Relaxed structures from a DFT study of interstitial Ru in BN (P63/mmc)

They can include metastable forms and reference structures, such as a clean host or a free molecule. Learned potentials proposed many of the starting structures, and made any amorphous part.

A periodic cell (B100N100Ru, charge -2), relaxed in r2SCAN+rVV10:
201
Lattice="12.5026 0 0 6.2513 10.8276 0 0 0 13.0573" pbc="T T T"
Ru 18.159 10.484 0.041
N 3.759 0.724 1.629
B 5.006 1.444 1.623
N 2.506 2.893 1.629
N 5.008 2.891 1.626
N 7.509 2.887 1.631
N 10.007 2.882 1.646
N 12.503 2.889 1.612
B 3.754 3.613 1.625
B 6.259 3.613 1.619
B 8.762 3.606 1.611
B 11.259 3.603 1.605
B 13.749 3.603 1.604
N 6.255 5.058 1.632
N 8.755 5.054 1.586
N 11.254 5.053 1.584
N 13.753 5.051 1.608
B 7.505 5.784 1.612
B 10.005 5.776 1.579
B 12.504 5.773 1.598
N 7.5 7.225 1.648
N 10.004 7.219 1.585
N 12.5 7.216 1.627
B 8.751 7.949 1.607
B 11.252 7.941 1.599
N 8.755 9.384 1.614
N 11.252 9.384 1.608
B 9.996 10.105 1.605
N 6.257 0.722 1.653
B 2.5 1.443 1.671
B 7.514 1.438 1.685
B 12.493 1.426 1.705
N 3.754 5.057 1.655
B 5.003 5.787 1.686
B 15.002 5.773 1.663
B 13.748 7.937 1.711
B 7.482 10.105 1.706
B 12.501 10.104 1.662
N 1.268 0.732 1.797
N 8.752 0.714 1.805
B 10.014 1.433 1.788
N 4.995 7.221 1.806
N 14.992 7.209 1.756
B 6.248 7.955 1.79
N 13.74 9.378 1.755
B 16.235 7.937 1.892
B 14.992 10.09 1.892
B 17.455 10.077 1.925
N 11.252 0.733 2.02
N 6.262 9.377 2.02
N 16.195 9.349 2.103
B 1.242 0.718 4.926
B 3.742 0.719 4.907
B 6.244 0.719 4.928
N 2.495 1.442 4.918
N 4.994 1.441 4.912
N 7.493 1.441 4.945
N 12.496 1.441 4.945
B 2.493 2.883 4.907
B 4.993 2.884 4.91
B 7.494 2.884 4.919
B 9.995 2.882 4.921
B 12.495 2.881 4.911
N 3.744 3.607 4.912
N 6.244 3.606 4.912
N 8.744 3.606 4.91
N 11.245 3.606 4.902
N 13.746 3.606 4.904
B 6.244 5.05 4.918
B 8.744 5.05 4.895
B 11.245 5.048 4.886
B 13.746 5.049 4.905
B 3.744 5.05 4.927
N 4.994 5.77 4.944
N 7.494 5.771 4.91
N 9.995 5.771 4.882
N 12.495 5.772 4.893
N 14.995 5.771 4.932
B 7.493 7.217 4.922
B 9.993 7.216 4.886
B 12.496 7.216 4.907
N 8.744 7.937 4.903
N 11.245 7.938 4.894
N 13.745 7.937 4.949
B 8.742 9.383 4.912
B 11.245 9.383 4.906
N 7.495 10.103 4.945
N 9.995 10.103 4.905
N 12.495 10.103 4.935
B 8.746 0.719 4.971
B 11.246 0.717 4.957
N 9.994 1.442 4.964
B 4.994 7.216 4.97
B 14.997 7.216 4.96
N 6.244 7.935 4.965
N 16.246 7.935 5.004
B 6.243 9.383 4.957
B 13.747 9.382 4.961
B 16.247 9.382 4.992
N 14.993 10.104 5.007
N 17.496 10.102 5.002
N 1.254 0.724 8.093
N 3.754 0.723 8.116
N 11.255 0.724 8.131
B 2.501 1.443 8.111
B 5.003 1.443 8.15
B 12.505 1.445 8.131
N 2.504 2.889 8.116
N 10.006 2.89 8.133
N 12.506 2.893 8.093
B 3.753 3.61 8.147
B 11.257 3.611 8.121
B 13.755 3.611 8.116
N 8.755 5.055 8.14
N 11.256 5.056 8.123
N 13.756 5.056 8.133
B 10.006 5.777 8.135
B 12.506 5.777 8.14
N 7.505 7.22 8.135
N 10.007 7.22 8.126
B 8.755 7.943 8.124
B 11.256 7.941 8.143
N 6.254 9.385 8.132
N 8.758 9.383 8.095
N 11.256 9.385 8.138
B 7.504 10.107 8.133
B 10.004 10.105 8.121
N 6.255 0.723 8.165
N 8.755 0.724 8.169
B 7.507 1.444 8.173
B 10.009 1.444 8.159
N 5.004 2.888 8.154
N 7.505 2.889 8.162
B 6.254 3.611 8.165
B 8.757 3.61 8.152
N 3.754 5.054 8.158
N 6.255 5.054 8.16
B 5.004 5.779 8.169
B 7.505 5.778 8.152
B 15.006 5.778 8.161
N 5.004 7.22 8.166
N 12.507 7.221 8.153
N 15.006 7.22 8.176
B 6.254 7.946 8.16
B 13.757 7.943 8.177
B 16.258 7.945 8.184
N 13.756 9.386 8.18
N 16.256 9.386 8.177
B 12.506 10.106 8.168
B 15.009 10.107 8.187
B 17.509 10.109 8.167
N 12.524 1.475 11.028
N 7.538 10.11 11.03
B 1.254 0.725 11.114
N 17.499 10.104 11.125
N 2.509 1.449 11.244
B 12.508 2.883 11.208
B 8.75 9.391 11.212
B 3.747 0.72 11.324
N 9.976 1.463 11.306
B 2.497 2.886 11.321
B 9.991 2.881 11.33
N 11.249 3.611 11.306
N 13.757 3.618 11.298
B 7.489 7.213 11.331
N 6.254 7.91 11.305
N 8.75 7.937 11.311
N 10.011 10.105 11.305
B 6.247 0.721 11.436
B 8.754 0.73 11.408
B 11.271 0.74 11.377
N 4.996 1.441 11.409
N 7.489 1.445 11.423
B 4.994 2.884 11.418
B 7.493 2.885 11.412
N 3.746 3.607 11.405
N 6.241 3.604 11.424
N 8.739 3.611 11.381
B 6.244 5.048 11.41
B 8.743 5.048 11.387
B 11.248 5.046 11.374
B 3.747 5.051 11.43
B 13.753 5.054 11.391
N 4.996 5.764 11.419
N 7.496 5.763 11.381
N 9.996 5.772 11.39
N 12.5 5.775 11.402
N 15.002 5.776 11.443
B 5.008 7.217 11.405
B 9.993 7.219 11.377
B 12.504 7.22 11.441
N 11.25 7.938 11.407
B 6.274 9.392 11.377
B 11.252 9.384 11.397
N 12.502 10.105 11.449
B 15.016 7.226 11.481
N 13.753 7.941 11.485
N 16.259 7.937 11.479
B 13.765 9.392 11.484
B 16.288 9.405 11.496
N 15.002 10.114 11.481

A periodic cell (B100N100Ru, charge -1, net moment 1 μB), relaxed in r2SCAN+rVV10:
201
Lattice="12.5026 0 0 6.2513 10.8276 0 0 0 13.0573" pbc="T T T"
Ru 18.454 10.395 0.001
N 7.504 2.886 1.634
B 6.254 3.611 1.63
B 8.755 3.608 1.625
N 6.252 5.055 1.63
N 8.752 5.053 1.602
N 11.251 5.053 1.612
N 13.751 5.053 1.635
B 7.502 5.781 1.618
B 10.002 5.776 1.603
B 12.501 5.773 1.621
N 10.002 7.219 1.609
N 12.499 7.216 1.628
B 11.25 7.94 1.619
B 8.752 7.95 1.637
N 11.251 9.383 1.634
N 3.755 0.726 1.695
N 6.253 0.721 1.653
N 8.751 0.716 1.736
B 5.002 1.443 1.657
B 7.505 1.44 1.666
N 2.505 2.897 1.699
N 5.005 2.89 1.65
N 10.003 2.885 1.662
N 12.503 2.894 1.698
B 3.753 3.614 1.657
B 11.254 3.608 1.65
B 13.753 3.61 1.673
N 3.752 5.056 1.651
B 5.001 5.782 1.667
B 15.001 5.773 1.655
N 7.501 7.221 1.652
N 14.994 7.211 1.702
B 13.747 7.937 1.676
N 8.757 9.386 1.668
N 13.743 9.379 1.7
B 9.997 10.106 1.661
B 12.499 10.104 1.657
B 10.002 1.44 1.753
B 12.511 1.449 1.802
B 2.503 1.452 1.777
N 4.996 7.218 1.751
B 6.25 7.944 1.77
B 16.24 7.934 1.794
B 7.491 10.121 1.756
B 14.995 10.094 1.786
N 11.248 0.724 1.9
N 1.269 0.751 1.939
N 16.217 9.361 1.921
B 17.483 10.075 1.882
N 6.265 9.37 2.017
B 1.249 0.721 4.939
B 3.748 0.722 4.926
B 6.25 0.722 4.92
B 8.75 0.722 4.94
N 2.501 1.444 4.944
N 5 1.444 4.921
N 7.499 1.444 4.925
N 9.999 1.444 4.944
N 12.501 1.444 4.949
B 2.499 2.886 4.927
B 4.999 2.887 4.915
B 7.5 2.887 4.911
B 10 2.887 4.919
B 12.501 2.885 4.926
N 3.75 3.609 4.92
N 6.25 3.609 4.91
N 8.749 3.609 4.906
N 11.25 3.609 4.913
N 13.751 3.609 4.92
B 3.75 5.052 4.918
B 6.249 5.053 4.91
B 8.749 5.053 4.896
B 11.25 5.052 4.897
B 13.751 5.052 4.909
N 4.999 5.774 4.924
N 7.499 5.774 4.904
N 10 5.774 4.891
N 12.501 5.774 4.9
N 15.001 5.774 4.918
B 5 7.219 4.939
B 7.499 7.219 4.915
B 9.999 7.219 4.894
B 12.501 7.218 4.902
B 15.002 7.218 4.927
N 6.25 7.939 4.945
N 8.75 7.94 4.908
N 11.25 7.94 4.897
N 13.751 7.94 4.92
B 6.25 9.385 4.948
B 8.748 9.385 4.922
B 11.25 9.384 4.907
B 13.752 9.385 4.928
N 10 10.106 4.918
N 12.5 10.106 4.919
B 11.251 0.721 4.951
N 16.252 7.939 4.951
B 16.253 9.384 4.953
N 7.501 10.106 4.954
N 15 10.106 4.953
N 17.501 10.106 4.97
N 1.253 0.723 8.108
N 3.753 0.723 8.145
N 11.254 0.724 8.107
B 2.501 1.444 8.132
B 10.006 1.444 8.139
B 12.504 1.445 8.122
N 2.502 2.889 8.135
N 10.004 2.889 8.14
N 12.504 2.891 8.108
B 3.752 3.611 8.149
B 11.255 3.611 8.131
B 13.753 3.611 8.127
N 3.752 5.055 8.143
N 6.253 5.055 8.142
N 8.754 5.054 8.143
N 11.254 5.055 8.136
N 13.754 5.055 8.136
B 5.003 5.777 8.137
B 7.504 5.777 8.136
B 10.004 5.776 8.142
B 12.504 5.776 8.142
B 15.004 5.777 8.142
N 5.003 7.22 8.117
N 7.505 7.22 8.114
N 10.004 7.22 8.138
N 15.004 7.22 8.14
B 6.253 7.943 8.114
B 8.754 7.942 8.125
B 16.255 7.943 8.129
N 6.254 9.385 8.097
N 8.755 9.385 8.119
N 16.254 9.385 8.122
B 7.503 10.108 8.112
B 10.003 10.107 8.142
B 15.006 10.107 8.149
B 17.506 10.109 8.118
N 6.253 0.723 8.168
N 8.754 0.723 8.153
B 5.002 1.445 8.161
B 7.504 1.444 8.166
N 5.003 2.889 8.159
N 7.504 2.889 8.162
B 6.253 3.611 8.159
B 8.755 3.61 8.153
N 12.504 7.22 8.15
B 11.254 7.942 8.15
B 13.754 7.942 8.152
N 11.254 9.385 8.155
N 13.754 9.385 8.158
B 12.504 10.107 8.164
N 12.521 1.482 11.076
N 17.486 10.108 11.059
B 1.248 0.738 11.236
N 6.248 7.9 11.165
B 6.236 9.354 11.186
N 7.503 10.107 11.169
B 11.282 0.724 11.332
N 2.505 1.448 11.348
B 12.509 2.896 11.251
N 13.759 3.62 11.338
B 5 7.205 11.282
B 7.494 7.206 11.29
N 8.745 7.939 11.338
N 16.254 7.935 11.326
B 8.746 9.385 11.313
B 16.258 9.386 11.312
B 3.747 0.724 11.404
B 8.762 0.728 11.43
N 5 1.442 11.445
N 10.001 1.45 11.399
B 2.5 2.89 11.371
B 5 2.885 11.435
B 7.502 2.885 11.44
B 10.004 2.882 11.396
N 3.751 3.608 11.417
N 6.25 3.604 11.431
N 8.75 3.608 11.424
N 11.252 3.616 11.35
B 3.749 5.05 11.403
B 6.249 5.046 11.388
B 8.75 5.048 11.404
B 11.25 5.053 11.395
B 13.754 5.058 11.392
N 4.998 5.763 11.364
N 7.5 5.764 11.368
N 9.998 5.776 11.409
N 12.501 5.779 11.402
N 15.004 5.778 11.407
B 9.995 7.22 11.399
B 12.502 7.222 11.428
B 15.008 7.222 11.399
N 11.248 7.942 11.427
N 13.753 7.942 11.432
B 11.249 9.386 11.435
B 13.758 9.388 11.446
N 9.997 10.106 11.399
N 15.005 10.107 11.42
B 6.252 0.722 11.456
N 7.501 1.443 11.452
N 12.501 10.106 11.458

A periodic cell (B100N100Ru, charge +1, net moment 1 μB), relaxed in r2SCAN+rVV10:
201
Lattice="12.5026 0 0 6.2513 10.8276 0 0 0 13.0573" pbc="T T T"
Ru 0.001 0.001 0
N 3.748 0.718 1.623
N 6.252 0.722 1.6
N 8.755 0.719 1.628
B 2.517 1.448 1.64
B 5.004 1.444 1.6
B 7.5 1.444 1.603
B 9.987 1.449 1.645
N 2.498 2.882 1.613
N 5.001 2.885 1.586
N 7.503 2.885 1.59
N 10.006 2.882 1.619
B 3.753 3.609 1.603
B 6.252 3.609 1.601
B 8.75 3.609 1.607
N 3.75 5.05 1.619
N 8.754 5.05 1.625
N 6.252 5.05 1.635
N 11.252 5.054 1.629
N 13.754 5.054 1.626
B 10.002 5.774 1.637
B 12.503 5.776 1.634
B 15.004 5.773 1.634
N 12.504 7.218 1.631
B 11.254 7.938 1.648
B 13.752 7.938 1.647
N 11.254 9.383 1.639
N 13.753 9.383 1.64
B 12.503 10.105 1.623
N 1.242 0.708 1.73
N 11.262 0.709 1.734
N 12.503 2.905 1.723
B 11.251 3.618 1.659
B 13.756 3.618 1.657
B 5.001 5.768 1.663
B 7.503 5.768 1.667
N 4.999 7.211 1.741
N 7.505 7.211 1.745
N 10.005 7.215 1.663
N 15.002 7.215 1.659
B 8.758 7.928 1.738
B 16.248 7.929 1.735
B 10.007 10.099 1.682
B 14.999 10.1 1.684
B 12.503 1.479 1.774
B 6.252 7.912 1.828
N 8.764 9.372 1.781
N 16.242 9.373 1.781
B 7.517 10.071 1.851
B 17.49 10.072 1.852
N 6.252 9.36 1.97
B 1.251 0.723 4.938
B 3.752 0.722 4.918
B 6.251 0.723 4.907
B 8.749 0.723 4.918
B 11.252 0.723 4.938
N 2.5 1.444 4.911
N 5 1.444 4.902
N 7.501 1.445 4.902
N 10.002 1.443 4.912
N 12.502 1.445 4.921
B 2.501 2.889 4.91
B 5.001 2.888 4.904
B 7.5 2.889 4.906
B 10.001 2.889 4.911
B 12.502 2.891 4.915
N 3.751 3.609 4.903
N 6.25 3.61 4.905
N 8.751 3.609 4.906
N 11.251 3.61 4.908
N 13.753 3.61 4.906
B 3.75 5.053 4.917
B 6.251 5.053 4.925
B 8.75 5.053 4.92
B 11.251 5.055 4.911
B 13.752 5.055 4.909
N 5 5.775 4.93
N 7.501 5.775 4.936
N 10 5.775 4.917
N 12.501 5.775 4.906
N 15.003 5.774 4.912
B 10.002 7.219 4.929
B 12.502 7.219 4.913
B 15.001 7.218 4.925
N 11.252 7.941 4.918
N 13.752 7.941 4.915
N 16.252 7.94 4.942
B 8.753 9.384 4.949
B 11.253 9.384 4.92
B 13.751 9.384 4.919
B 16.25 9.383 4.944
N 10.002 10.106 4.929
N 12.502 10.107 4.91
N 15.002 10.107 4.925
B 4.999 7.218 4.95
B 7.501 7.218 4.958
N 6.25 7.941 4.967
N 8.752 7.941 4.951
B 6.25 9.384 4.962
N 7.501 10.106 4.953
N 17.502 10.106 4.95
N 1.252 0.722 8.107
N 3.752 0.722 8.132
N 6.252 0.721 8.147
N 8.752 0.722 8.128
N 11.253 0.722 8.104
B 2.503 1.445 8.113
B 5.003 1.444 8.138
B 7.501 1.444 8.137
B 10.001 1.444 8.108
B 12.503 1.445 8.095
N 2.502 2.888 8.115
N 5.002 2.887 8.142
N 7.502 2.887 8.139
N 10.002 2.888 8.106
N 12.504 2.888 8.09
B 3.753 3.61 8.132
B 6.252 3.61 8.144
B 8.751 3.609 8.128
B 11.252 3.61 8.099
B 13.755 3.61 8.107
N 3.751 5.054 8.145
N 8.753 5.053 8.14
N 11.253 5.053 8.121
N 13.753 5.053 8.127
B 5.001 5.774 8.148
B 7.503 5.774 8.147
B 10.003 5.775 8.137
B 12.503 5.775 8.132
B 15.003 5.775 8.141
N 7.503 7.218 8.149
B 6.252 7.938 8.142
B 8.753 7.939 8.146
B 16.253 7.939 8.147
N 6.251 9.383 8.136
N 8.752 9.385 8.145
N 16.254 9.384 8.146
B 7.502 10.105 8.119
B 10.004 10.106 8.139
B 15.002 10.106 8.139
B 17.503 10.105 8.119
N 6.252 5.053 8.151
N 5.001 7.218 8.151
N 10.002 7.218 8.151
N 12.503 7.218 8.152
N 15.003 7.218 8.155
B 11.253 7.94 8.151
B 13.753 7.94 8.153
N 11.253 9.383 8.155
N 13.754 9.384 8.155
B 12.503 10.105 8.15
N 12.502 1.468 11.087
B 1.264 0.756 11.205
B 11.237 0.757 11.206
B 12.502 2.917 11.229
N 2.511 1.455 11.276
N 9.99 1.456 11.276
B 2.506 2.899 11.322
B 9.995 2.9 11.319
N 11.249 3.617 11.312
N 13.755 3.617 11.316
N 6.251 7.924 11.334
B 6.251 9.349 11.283
N 7.492 10.119 11.323
N 17.512 10.12 11.327
B 3.755 0.728 11.373
B 6.251 0.723 11.434
B 8.747 0.729 11.375
N 5.001 1.445 11.417
N 7.5 1.445 11.418
B 5.002 2.89 11.41
B 7.5 2.89 11.409
N 3.752 3.613 11.398
N 6.25 3.61 11.426
N 8.749 3.613 11.394
B 3.75 5.055 11.423
B 6.251 5.052 11.423
B 8.752 5.055 11.42
B 11.251 5.06 11.39
B 13.753 5.06 11.394
N 5 5.774 11.431
N 7.501 5.774 11.428
N 10 5.779 11.432
N 12.502 5.778 11.421
N 15.003 5.779 11.438
B 4.998 7.211 11.4
B 7.503 7.21 11.398
B 10.004 7.22 11.45
N 8.748 7.946 11.438
N 16.256 7.947 11.444
B 8.767 9.379 11.412
B 16.237 9.38 11.417
N 9.998 10.11 11.429
N 15.005 10.11 11.434
B 12.502 7.22 11.456
B 15 7.22 11.454
N 11.251 7.943 11.467
N 13.753 7.943 11.471
B 11.254 9.384 11.454
B 13.75 9.384 11.457
N 12.502 10.107 11.457

A periodic cell (B48N48Ru, charge +2), relaxed in HSE06:
97
Lattice="3.7508 -6.4965 6.5286 -7.5016 0 6.5286 -5.001 -8.662 0" pbc="T T T"
Ru -5.003 -8.654 0.009
B -2.472 -7.209 1.637
N -2.5 -5.78 1.638
B -1.244 -5.06 1.625
N -1.25 -3.612 1.636
B 0.001 -2.92 1.632
N -3.762 -7.95 1.68
N -6.239 -7.95 1.678
N -5 -5.761 1.739
B -3.746 -5.047 1.686
N -3.751 -3.612 1.673
B -2.507 -2.898 1.685
N -2.517 -1.455 1.739
N 0 -1.432 1.676
B -3.709 -9.41 1.781
B -5.001 -7.176 1.784
B -1.29 -0.747 1.781
N 1.233 -5.042 4.812
B -3.761 -12.259 4.876
N -5.004 -11.545 4.899
N -2.501 -11.549 4.919
B -7.497 -10.109 4.923
B -5.003 -10.103 4.923
B -2.503 -10.099 4.929
N -8.753 -9.383 4.916
N -6.251 -9.382 4.912
N -3.752 -9.382 4.915
N -1.251 -9.383 4.935
B -8.739 -7.939 4.869
B -6.249 -7.939 4.915
B -3.752 -7.938 4.925
B -1.258 -7.94 4.925
N -7.499 -7.218 4.885
N -5.001 -7.218 4.908
N -2.502 -7.217 4.915
N -0.001 -7.217 4.912
B -7.499 -5.775 4.878
B -5 -5.775 4.911
B -2.505 -5.773 4.916
B -0.016 -5.771 4.872
N -6.251 -5.054 4.89
N -3.752 -5.052 4.918
N -1.255 -5.051 4.899
B -6.247 -3.62 4.869
B -3.746 -3.613 4.922
B -1.253 -3.608 4.908
N -5.002 -2.886 4.914
N -2.502 -2.886 4.925
B -4.976 -1.459 4.915
N -6.252 -12.274 8.148
B -7.495 -7.222 8.148
B -5.001 -7.222 8.146
N -7.501 -5.779 8.138
B -6.251 -5.06 8.144
B -3.751 -5.06 8.149
B -1.255 -5.051 8.15
B -3.778 -13.702 8.161
N -3.749 -12.275 8.16
B -7.501 -11.552 8.164
B -5.006 -11.549 8.15
B -2.505 -11.54 8.206
N -7.496 -10.109 8.173
N -5 -10.11 8.153
N -2.502 -10.106 8.182
B -8.736 -9.391 8.203
B -6.247 -9.387 8.156
B -3.753 -9.386 8.16
B -1.253 -9.386 8.195
N -8.752 -7.945 8.162
N -6.25 -7.942 8.156
N -3.752 -7.943 8.162
N -1.255 -7.943 8.188
B -2.505 -7.221 8.157
B -0.015 -7.222 8.206
N -5.003 -5.778 8.156
N -2.5 -5.778 8.16
N 0 -5.778 8.159
N -6.252 -3.61 8.156
N -3.749 -3.618 8.173
B -4.991 -2.901 8.198
N -9.986 -10.119 8.264
B -7.463 -14.413 11.296
N -6.236 -13.705 11.338
N -3.752 -9.401 11.338
B -3.752 -7.985 11.295
B -5.043 -5.75 11.296
N -8.753 -13.728 11.4
B -6.247 -12.262 11.392
B -8.755 -12.24 11.444
N -7.504 -11.549 11.44
N -5.002 -11.549 11.402
B -5.007 -10.114 11.391
N -6.252 -9.381 11.439
B -6.28 -7.953 11.439
N -4.991 -7.21 11.399
N -2.514 -7.211 11.402
B -7.509 -10.101 11.451

A periodic cell (B48N48Ru, charge +1, net moment 1 μB), relaxed in HSE06:
97
Lattice="3.7508 -6.4965 6.5286 -7.5016 0 6.5286 -5.001 -8.662 0" pbc="T T T"
Ru -5.002 -8.664 0.009
N -6.242 -7.953 1.723
N -3.761 -7.955 1.727
B -2.486 -7.216 1.654
N -5.002 -5.758 1.726
N -2.504 -5.782 1.655
B -1.249 -5.059 1.666
B -3.749 -5.047 1.687
N -3.753 -3.61 1.682
N -1.254 -3.618 1.726
B -2.505 -2.896 1.727
B -3.734 -9.42 1.826
B -5.001 -7.184 1.771
B 0 -2.914 1.792
N -2.513 -1.454 1.762
B -1.265 -0.756 1.831
N 0 -1.468 1.935
N -2.502 -11.545 4.843
N 1.236 -5.041 4.8
B -3.758 -12.261 4.853
N -5.006 -11.549 4.922
B -7.501 -10.109 4.945
B -5.003 -10.107 4.946
B -2.502 -10.103 4.907
N -8.757 -9.385 4.921
N -3.752 -9.385 4.942
N -1.25 -9.382 4.913
B -8.748 -7.939 4.874
B -6.252 -7.944 4.943
B -3.751 -7.943 4.949
B -1.253 -7.941 4.923
N -7.501 -7.221 4.903
N -5.001 -7.223 4.94
N -2.501 -7.221 4.931
N 0.003 -7.217 4.907
B -7.501 -5.778 4.891
B -5.002 -5.78 4.932
B -2.503 -5.777 4.932
B -0.008 -5.77 4.879
N -6.251 -5.059 4.908
N -3.754 -5.057 4.934
N -1.254 -5.054 4.918
B -6.25 -3.621 4.882
B -3.751 -3.615 4.936
B -1.255 -3.61 4.932
N -5.005 -2.887 4.917
N -2.506 -2.888 4.947
B -4.988 -1.453 4.906
N -6.254 -9.386 4.951
N -6.248 -12.272 8.128
B -7.498 -11.55 8.143
B -5.002 -11.546 8.139
N -4.999 -10.105 8.14
B -6.249 -9.383 8.142
B -3.751 -9.38 8.143
N -6.252 -7.939 8.144
N -3.752 -7.938 8.135
B -5.001 -7.217 8.126
B -2.501 -7.216 8.132
N -5.002 -5.775 8.133
N -2.499 -5.774 8.123
B -3.75 -5.054 8.128
B -1.251 -5.051 8.129
B -3.765 -13.708 8.168
N -3.747 -12.274 8.158
B -2.502 -11.539 8.192
N -7.498 -10.107 8.156
N -2.502 -10.102 8.167
B -8.745 -9.391 8.196
B -1.251 -9.382 8.183
N -8.755 -7.944 8.167
N -1.252 -7.939 8.171
B -7.5 -7.22 8.151
B -0.005 -7.222 8.201
N -7.503 -5.779 8.161
N 0.004 -5.776 8.154
B -6.251 -5.057 8.167
N -6.25 -3.615 8.231
N -3.747 -3.612 8.152
B -4.994 -2.899 8.221
N -9.989 -10.119 8.274
N -8.753 -13.693 11.138
B -7.487 -14.405 11.243
B -5.019 -5.74 11.248
N -6.24 -13.706 11.312
B -6.248 -12.264 11.347
B -8.753 -12.246 11.282
N -7.5 -11.543 11.348
N -3.751 -9.403 11.348
B -3.751 -7.977 11.303
N -4.991 -7.205 11.347
N -5 -11.551 11.393
B -7.503 -10.102 11.409
B -5.003 -10.114 11.387
N -6.249 -9.379 11.419
B -6.266 -7.945 11.42
N -2.511 -7.207 11.351

A periodic cell (B48N48Ru, net moment 2 μB), relaxed in HSE06:
97
Lattice="3.7508 -6.4965 6.5286 -7.5016 0 6.5286 -5.001 -8.662 0" pbc="T T T"
B -2.492 -7.213 1.74
N -5.002 -5.758 1.743
N -2.503 -5.773 1.688
B -1.253 -5.052 1.655
B -3.753 -5.046 1.695
N -3.754 -3.605 1.655
N -1.248 -3.609 1.685
B -2.503 -2.89 1.69
B 0.003 -2.896 1.735
N -2.513 -1.452 1.735
B -3.732 -9.393 1.808
B -5.001 -7.199 1.812
B -1.264 -0.73 1.808
N -6.26 -7.934 1.879
N -3.741 -7.935 1.88
N 0.002 -1.454 1.879
N 1.233 -5.042 4.794
B -6.252 -3.613 4.847
B -4.996 -1.448 4.794
B -3.758 -12.266 4.863
N -5.006 -11.546 4.924
N -2.503 -11.547 4.865
B -7.503 -10.102 4.921
B -5.003 -10.103 4.948
B -2.502 -10.104 4.916
N -8.754 -9.383 4.868
N -1.249 -9.385 4.907
B -8.75 -7.938 4.86
B -6.253 -7.938 4.946
B -1.251 -7.941 4.909
N -7.502 -7.216 4.918
N -2.498 -7.218 4.941
N -0.002 -7.217 4.856
B -7.499 -5.774 4.9
B -5 -5.777 4.935
B -2.503 -5.774 4.932
B -0.007 -5.771 4.854
N -6.248 -5.054 4.907
N -3.752 -5.052 4.931
N -1.255 -5.05 4.91
B -3.752 -3.609 4.909
B -1.255 -3.607 4.923
N -5.001 -2.888 4.854
N -2.504 -2.883 4.926
N -6.253 -9.381 4.953
N -3.751 -9.383 4.953
B -3.749 -7.939 4.955
N -5 -7.22 4.956
Ru 3.75 -6.495 6.527
N -6.249 -12.272 8.128
B -7.498 -11.55 8.131
B -5 -11.547 8.145
N -7.498 -10.107 8.144
N -5.002 -10.105 8.122
N -2.505 -10.102 8.146
B -6.251 -9.381 8.122
B -3.753 -9.38 8.119
N -6.255 -7.938 8.113
N -3.753 -7.937 8.097
N -1.251 -7.94 8.136
B -7.503 -7.215 8.145
B -5.004 -7.217 8.099
B -2.501 -7.219 8.108
N -7.504 -5.771 8.147
N -5.001 -5.773 8.101
N -2.499 -5.775 8.1
B -6.251 -5.053 8.138
B -3.749 -5.054 8.106
B -1.249 -5.054 8.132
N -3.747 -3.611 8.13
N -3.752 -12.269 8.199
B -2.502 -11.543 8.206
B -8.745 -9.385 8.2
B -1.254 -9.382 8.153
N -8.751 -7.94 8.198
B -0.002 -7.219 8.193
N 0.001 -5.774 8.185
N -6.249 -3.61 8.189
B -4.995 -2.89 8.191
B -3.758 -13.709 8.26
N -9.986 -10.114 8.261
B -7.488 -14.426 11.245
N -8.755 -13.703 11.174
B -3.752 -7.957 11.242
N -5.011 -7.222 11.173
N -2.493 -7.221 11.174
B -5.021 -5.764 11.246
N -6.239 -13.705 11.318
B -8.755 -12.261 11.319
N -3.751 -9.399 11.31
B -6.261 -7.943 11.314
B -6.25 -12.267 11.363
N -4.999 -11.551 11.398
N -7.504 -11.547 11.369
B -7.5 -10.105 11.399
B -5.001 -10.111 11.359
N -6.25 -9.383 11.366
